Relaxed structures: Cs2PbGe2Te4

In Cs2PbGe2Te4, every Cs atom was replaced by Na, K, Rb or Tl. Each began in the structure of Cs2PbGe2Te4, and the atoms and the lattice relaxed within its symmetry.

Cs2PbGe2Te4 (C2/m), relaxed in r2SCAN (VASP):
{"group": "C2/m", "cell": {"a": 18.567, "b": 4.32, "c": 9.58, "beta": 117.11}, "sites": [["Cs", "4i", 0.1183, 0, 0.5418], ["Ge", "4i", 0.2029, 0.5, 0.0454], ["Pb", "2a", 0, 0, 0], ["Te", "4i", 0.0515, 0.5, 0.8062], ["Te", "4i", 0.1918, 0, 0.23]]}

Cs2PbGe2Te4 (C2/m), relaxed in PBEsol (VASP):
{"group": "C2/m", "cell": {"a": 18.019, "b": 4.246, "c": 9.441, "beta": 116.77}, "sites": [["Cs", "4i", 0.1174, 0, 0.5387], ["Ge", "4i", 0.2074, 0.5, 0.0453], ["Pb", "2a", 0, 0, 0], ["Te", "4i", 0.0526, 0.5, 0.8044], ["Te", "4i", 0.1939, 0, 0.2327]]}

Na2PbGe2Te4 (C2/m), relaxed in PBEsol (VASP):
{"group": "C2/m", "cell": {"a": 16.96, "b": 4.135, "c": 8.433, "beta": 118.55}, "sites": [["Ge", "4i", 0.2133, 0.5, 0.059], ["Na", "4i", 0.1119, 0, 0.5343], ["Pb", "2a", 0, 0, 0], ["Te", "4i", 0.0485, 0.5, 0.767], ["Te", "4i", 0.2077, 0, 0.283]]}

K2PbGe2Te4 (C2/m), relaxed in PBEsol (VASP):
{"group": "C2/m", "cell": {"a": 17.577, "b": 4.19, "c": 8.914, "beta": 117.88}, "sites": [["Ge", "4i", 0.2101, 0.5, 0.0513], ["K", "4i", 0.1156, 0, 0.5378], ["Pb", "2a", 0, 0, 0], ["Te", "4i", 0.0505, 0.5, 0.7866], ["Te", "4i", 0.2005, 0, 0.2564]]}

Rb2PbGe2Te4 (C2/m), relaxed in PBEsol (VASP):
{"group": "C2/m", "cell": {"a": 17.795, "b": 4.215, "c": 9.159, "beta": 117.33}, "sites": [["Ge", "4i", 0.2086, 0.5, 0.048], ["Pb", "2a", 0, 0, 0], ["Rb", "4i", 0.1167, 0, 0.5379], ["Te", "4i", 0.0515, 0.5, 0.795], ["Te", "4i", 0.1971, 0, 0.2445]]}

Tl2PbGe2Te4 (C2/m), relaxed in PBEsol (VASP):
{"group": "C2/m", "cell": {"a": 17.283, "b": 4.171, "c": 8.723, "beta": 119.47}, "sites": [["Ge", "4i", 0.2139, 0.5, 0.0608], ["Pb", "2a", 0, 0, 0], ["Te", "4i", 0.0476, 0.5, 0.7805], ["Te", "4i", 0.2062, 0, 0.273], ["Tl", "4i", 0.1105, 0, 0.5389]]}

Tl2PbGe2Te4 (C2/m), held on the lattice of Cs2PbGe2Te4, relaxed in r2SCAN (VASP):
{"group": "C2/m", "cell": {"a": 18.565, "b": 4.32, "c": 9.581, "beta": 117.1}, "sites": [["Ge", "4i", 0.2059, 0.5, 0.0586], ["Pb", "2a", 0, 0, 0], ["Te", "4i", 0.0566, 0.5, 0.8101], ["Te", "4i", 0.1927, 0, 0.2401], ["Tl", "4i", 0.1265, 0, 0.6204]]}

Tl2PbGe2Te4 (C2/m), held on the lattice of Cs2PbGe2Te4, relaxed in PBEsol (VASP):
{"group": "C2/m", "cell": {"a": 18.021, "b": 4.245, "c": 9.44, "beta": 116.77}, "sites": [["Ge", "4i", 0.2093, 0.5, 0.0536], ["Pb", "2a", 0, 0, 0], ["Te", "4i", 0.0561, 0.5, 0.8049], ["Te", "4i", 0.1953, 0, 0.2416], ["Tl", "4i", 0.1268, 0, 0.6112]]}
